Relaxed structures: La3AlO6

In La3AlO6, one O atom in 24 (site 3 of 4) was replaced by P or Se. All runs used one cell of 40 atoms, in which the atoms and the lattice relaxed.

La3AlO6 (Cmc21), relaxed in r2SCAN+rVV10:
{"group": "Cmc2_1", "cell": {"a": 9.33, "b": 11.735, "c": 5.627}, "sites": [["Al", "4a", 0, 0.3073, 0.0759], ["La", "4a", 0, 0.1065, 0.5008], ["La", "8b", 0.1927, 0.3925, 0.536], ["O", "4a", 0, 0.2869, 0.7641], ["O", "4a", 0, 0.4497, 0.186], ["O", "8b", 0.1475, 0.2423, 0.2263], ["O", "8b", 0.1589, 0.0106, 0.7718]]}

P substituting for O (site 3 of 4) in La3AlO6 (Cmc21), 1 in 24, spin-polarized, relaxed in HSE06:
40
Lattice="9.49 -0.1049 0.0785 4.7639 -6.0309 -5.7307 -4.8584 5.8758 -5.6471" pbc="T T T"
O 4.248 -0.675 -10.415
O 1.288 -0.342 -9.831
O 7.786 -0.339 -9.648
La -0.112 1.101 -8.546
La 2.767 -1.502 -8.443
Al 4.76 2.124 -8.083
La 6.51 -1.338 -7.894
O 4.781 0.44 -7.474
O 3.322 2.817 -7.335
O 10.859 -3.135 -7.172
O 8.142 -2.943 -7.134
O 6.042 2.895 -7.106
O -0.276 3.37 -7.081
O 4.656 -2.679 -6.979
O 1.528 -0.055 -7.033
O 8.015 0.017 -6.795
La 3.109 0.875 -5.653
La 9.519 -1.423 -5.577
La 7.591 -4.805 -5.536
La 4.528 4.449 -5.518
La 11.301 -4.855 -5.43
La 6.621 1.193 -5.309
Al -0.262 3.741 -5.348
Al 4.687 -2.448 -5.211
O 4.734 -0.75 -4.668
P 1.795 3.129 -4.546
O 3.312 -3.184 -4.374
O 6.09 -3.194 -4.386
O -1.379 2.763 -4.363
O 9.595 -3.549 -4.193
O 1.505 -0.125 -4.174
O 4.894 2.38 -4.072
O 7.978 -0.307 -4.012
La -0.043 1.158 -2.782
La 2.874 -1.276 -2.627
La 6.64 -1.522 -2.546
Al 4.676 2.216 -2.313
O 4.518 0.554 -1.735
O 1.414 0.082 -1.285
O 7.915 -0.028 -1.195

P substituting for O (site 3 of 4) in La3AlO6 (Cmc21), 1 in 24, spin-polarized, relaxed in PBEsol:
40
Lattice="9.428 -0.1221 0.0545 4.7585 -5.9856 -5.711 -4.8237 5.837 -5.609" pbc="T T T"
O 4.251 -0.642 -10.345
O 1.309 -0.329 -9.783
O 7.761 -0.367 -9.619
La -0.088 1.101 -8.493
La 2.79 -1.469 -8.384
Al 4.727 2.086 -8.067
La 6.476 -1.345 -7.873
O 4.724 0.394 -7.452
O 3.291 2.794 -7.315
O 10.812 -3.104 -7.137
O 8.087 -2.958 -7.128
O 6.013 2.849 -7.075
O -0.284 3.303 -7.053
O 4.642 -2.681 -6.968
O 1.52 -0.04 -6.996
O 7.976 -0.008 -6.785
La 9.475 -1.436 -5.573
La 3.095 0.895 -5.612
La 7.558 -4.762 -5.504
La 4.519 4.401 -5.522
La 11.227 -4.865 -5.447
La 6.586 1.162 -5.3
Al -0.251 3.724 -5.318
Al 4.665 -2.435 -5.196
O 4.721 -0.73 -4.641
P 1.842 3.188 -4.579
O 6.074 -3.174 -4.363
O 3.284 -3.168 -4.347
O -1.364 2.747 -4.31
O 9.539 -3.539 -4.22
O 1.512 -0.112 -4.157
O 4.862 2.338 -4.083
O 7.944 -0.317 -4.015
La -0.019 1.17 -2.782
La 2.865 -1.285 -2.625
La 6.583 -1.49 -2.537
Al 4.653 2.174 -2.319
O 4.564 0.496 -1.724
O 1.432 0.07 -1.291
O 7.897 -0.02 -1.219

P substituting for O (site 3 of 4) in La3AlO6 (Cmc21), 1 in 24, spin-polarized, relaxed in r2SCAN:
40
Lattice="9.5005 -0.116 0.0701 4.7814 -6.0339 -5.7455 -4.8654 5.887 -5.6613" pbc="T T T"
O 4.28 -0.667 -10.455
O 1.308 -0.333 -9.852
O 7.812 -0.334 -9.672
La -0.095 1.118 -8.553
La 2.797 -1.483 -8.452
Al 4.746 2.117 -8.118
La 6.525 -1.342 -7.923
O 4.754 0.423 -7.527
O 3.31 2.818 -7.37
O 10.885 -3.137 -7.194
O 8.162 -2.968 -7.172
O 6.035 2.877 -7.135
O -0.296 3.353 -7.093
O 4.673 -2.694 -6.996
O 1.53 -0.044 -7.044
O 8.03 0.009 -6.817
La 3.12 0.887 -5.657
La 9.537 -1.437 -5.594
La 11.317 -4.872 -5.453
La 7.612 -4.804 -5.545
La 4.533 4.446 -5.536
Al -0.266 3.743 -5.362
La 6.628 1.186 -5.329
Al 4.703 -2.449 -5.23
O 4.771 -0.746 -4.696
P 1.797 3.142 -4.571
O 3.32 -3.167 -4.385
O 6.106 -3.195 -4.404
O -1.386 2.777 -4.365
O 9.604 -3.557 -4.213
O 1.516 -0.119 -4.182
O 4.897 2.374 -4.089
O 7.994 -0.311 -4.026
La -0.038 1.174 -2.783
La 6.63 -1.504 -2.557
La 2.874 -1.292 -2.636
Al 4.694 2.204 -2.328
O 4.57 0.531 -1.758
O 1.423 0.075 -1.287
O 7.932 -0.029 -1.2

P substituting for O (site 3 of 4) in La3AlO6 (Cmc21), 1 in 24, spin-polarized, relaxed in r2SCAN+rVV10:
40
Lattice="9.465 -0.1259 0.0605 4.7758 -6.0109 -5.734 -4.848 5.8671 -5.6429" pbc="T T T"
O 4.288 -0.655 -10.424
O 1.318 -0.329 -9.826
O 7.797 -0.343 -9.653
La -0.082 1.12 -8.523
La 2.805 -1.468 -8.421
Al 4.723 2.099 -8.107
La 6.506 -1.344 -7.913
O 4.727 0.403 -7.519
O 3.288 2.799 -7.361
O 10.856 -3.128 -7.177
O 8.135 -2.978 -7.171
O 6.01 2.853 -7.121
O -0.305 3.321 -7.072
O 4.662 -2.694 -6.984
O 1.525 -0.036 -7.024
O 8.005 -0.003 -6.807
La 9.508 -1.444 -5.587
La 3.115 0.889 -5.638
La 11.278 -4.874 -5.452
La 7.593 -4.782 -5.528
La 4.522 4.422 -5.53
La 6.606 1.171 -5.324
Al -0.268 3.732 -5.347
Al 4.692 -2.442 -5.222
O 4.77 -0.74 -4.688
P 1.801 3.148 -4.582
O 6.095 -3.182 -4.398
O 3.307 -3.149 -4.373
O -1.384 2.774 -4.343
O 9.57 -3.55 -4.216
O 1.517 -0.116 -4.173
O 4.876 2.355 -4.087
O 7.971 -0.318 -4.024
La -0.03 1.178 -2.778
La 6.595 -1.487 -2.552
La 2.865 -1.295 -2.634
Al 4.682 2.181 -2.33
O 4.59 0.503 -1.762
O 1.428 0.072 -1.286
O 7.913 -0.028 -1.207

Se substituting for O (site 3 of 4) in La3AlO6 (Cmc21), 1 in 24, relaxed in HSE06:
40
Lattice="9.4766 -0.0662 0.0858 4.7281 -6.0806 -5.7219 -4.8318 5.907 -5.6272" pbc="T T T"
O 4.257 -0.73 -10.349
O 1.296 -0.354 -9.811
O 7.838 -0.195 -9.607
La -0.073 1.123 -8.512
La 2.73 -1.575 -8.434
Al 4.749 2.182 -8.032
La 6.503 -1.274 -7.936
O 4.838 0.508 -7.404
O 3.295 2.842 -7.281
O 10.804 -3.155 -7.16
O 8.089 -2.927 -7.133
O 6.03 2.976 -7.071
O 4.634 -2.636 -6.982
O 1.526 -0.106 -7.015
O -0.23 3.414 -7.048
O 7.997 0.048 -6.778
La 9.468 -1.429 -5.568
La 3.097 0.806 -5.647
La 7.57 -4.852 -5.53
La 4.513 4.53 -5.465
La 11.313 -4.802 -5.399
La 6.587 1.222 -5.308
Al -0.273 3.747 -5.321
Al 4.696 -2.441 -5.21
O 4.762 -0.748 -4.637
Se 1.789 3.051 -4.49
O 3.307 -3.155 -4.376
O 6.086 -3.212 -4.388
O -1.392 2.765 -4.36
O 9.552 -3.565 -4.169
O 1.484 -0.22 -4.163
O 4.869 2.424 -4.06
O 7.961 -0.283 -4.005
La -0.039 1.123 -2.801
La 6.62 -1.501 -2.558
La 2.853 -1.291 -2.608
Al 4.646 2.253 -2.304
O 4.455 0.596 -1.723
O 1.393 0.091 -1.275
O 7.877 -0.011 -1.186

Se substituting for O (site 3 of 4) in La3AlO6 (Cmc21), 1 in 24, relaxed in PBEsol:
40
Lattice="9.4019 -0.0948 0.0653 4.7216 -6.0431 -5.7016 -4.7998 5.8801 -5.5964" pbc="T T T"
O 4.306 -0.691 -10.293
O 1.326 -0.342 -9.768
O 7.807 -0.213 -9.588
La -0.043 1.129 -8.463
La 2.757 -1.537 -8.379
Al 4.688 2.145 -8.02
La 6.458 -1.271 -7.933
O 4.747 0.45 -7.415
O 3.246 2.826 -7.247
O 10.75 -3.14 -7.135
O 8.025 -2.936 -7.121
O 4.623 -2.657 -6.976
O 1.511 -0.097 -6.982
O 5.984 2.914 -7.044
O -0.231 3.371 -7.026
O 7.944 0.029 -6.77
La 9.402 -1.444 -5.563
La 3.091 0.798 -5.611
La 7.541 -4.825 -5.509
La 4.472 4.479 -5.457
La 11.228 -4.813 -5.404
La 6.546 1.198 -5.299
Al -0.256 3.735 -5.296
Al 4.683 -2.438 -5.201
O 4.775 -0.737 -4.622
Se 1.8 3.023 -4.475
O 6.076 -3.207 -4.37
O 3.283 -3.131 -4.35
O -1.384 2.768 -4.313
O 9.472 -3.555 -4.192
O 1.488 -0.207 -4.145
O 4.821 2.381 -4.077
O 7.918 -0.286 -4.006
La -0.026 1.14 -2.78
La 6.554 -1.478 -2.567
La 2.832 -1.307 -2.602
Al 4.606 2.216 -2.313
O 4.455 0.544 -1.719
O 1.39 0.066 -1.271
O 7.823 -0.024 -1.199

Se substituting for O (site 3 of 4) in La3AlO6 (Cmc21), 1 in 24, relaxed in r2SCAN:
40
Lattice="9.4837 -0.0923 0.0772 4.7537 -6.0826 -5.7337 -4.8462 5.9252 -5.6464" pbc="T T T"
O 4.304 -0.706 -10.395
O 1.323 -0.341 -9.831
O 7.862 -0.199 -9.635
La -0.055 1.145 -8.519
La 2.771 -1.537 -8.438
Al 4.72 2.163 -8.073
La 6.515 -1.28 -7.968
O 4.778 0.469 -7.481
O 3.277 2.843 -7.315
O 10.837 -3.165 -7.185
O 8.112 -2.956 -7.173
O 6.015 2.934 -7.105
O -0.254 3.404 -7.065
O 4.663 -2.673 -7
O 1.522 -0.09 -7.023
O 8.005 0.037 -6.799
La 9.481 -1.448 -5.583
La 3.111 0.811 -5.645
La 7.599 -4.854 -5.541
La 4.508 4.518 -5.485
La 11.326 -4.835 -5.42
La 6.597 1.214 -5.324
Al -0.281 3.761 -5.341
Al 4.72 -2.451 -5.231
O 4.808 -0.751 -4.674
Se 1.781 3.059 -4.522
O 6.109 -3.219 -4.405
O 3.32 -3.14 -4.388
O -1.402 2.796 -4.362
O 9.557 -3.577 -4.189
O 1.497 -0.214 -4.168
O 4.86 2.407 -4.082
O 7.977 -0.287 -4.015
La -0.034 1.149 -2.79
La 6.611 -1.49 -2.569
La 2.85 -1.316 -2.617
Al 4.661 2.236 -2.323
O 4.5 0.568 -1.748
O 1.399 0.076 -1.275
O 7.89 -0.024 -1.188

Se substituting for O (site 3 of 4) in La3AlO6 (Cmc21), 1 in 24, relaxed in r2SCAN+rVV10:
40
Lattice="9.4421 -0.1076 0.0689 4.7479 -6.0599 -5.722 -4.83 5.9079 -5.6314" pbc="T T T"
O 4.325 -0.689 -10.373
O 1.336 -0.336 -9.807
O 7.842 -0.207 -9.619
La -0.038 1.149 -8.489
La 2.785 -1.513 -8.406
Al 4.682 2.141 -8.065
La 6.492 -1.279 -7.962
O 4.728 0.441 -7.489
O 3.245 2.824 -7.303
O 10.805 -3.159 -7.172
O 8.08 -2.967 -7.171
O 5.98 2.898 -7.093
O 4.656 -2.682 -6.99
O 1.514 -0.082 -7.003
O -0.265 3.377 -7.046
O 7.975 0.026 -6.79
La 9.443 -1.457 -5.576
La 3.106 0.809 -5.624
La 7.58 -4.835 -5.529
La 4.485 4.489 -5.476
La 11.278 -4.84 -5.417
La 6.574 1.2 -5.318
Al -0.281 3.752 -5.328
Al 4.711 -2.447 -5.225
O 4.813 -0.748 -4.671
Se 1.776 3.047 -4.521
O 6.1 -3.21 -4.399
O 3.309 -3.121 -4.378
O -1.401 2.8 -4.339
O 9.514 -3.57 -4.192
O 1.497 -0.208 -4.157
O 4.83 2.383 -4.085
O 7.949 -0.291 -4.012
La -0.029 1.156 -2.778
La 6.57 -1.473 -2.568
La 2.835 -1.325 -2.615
Al 4.645 2.212 -2.326
O 4.514 0.538 -1.754
O 1.398 0.066 -1.272
O 7.86 -0.03 -1.191
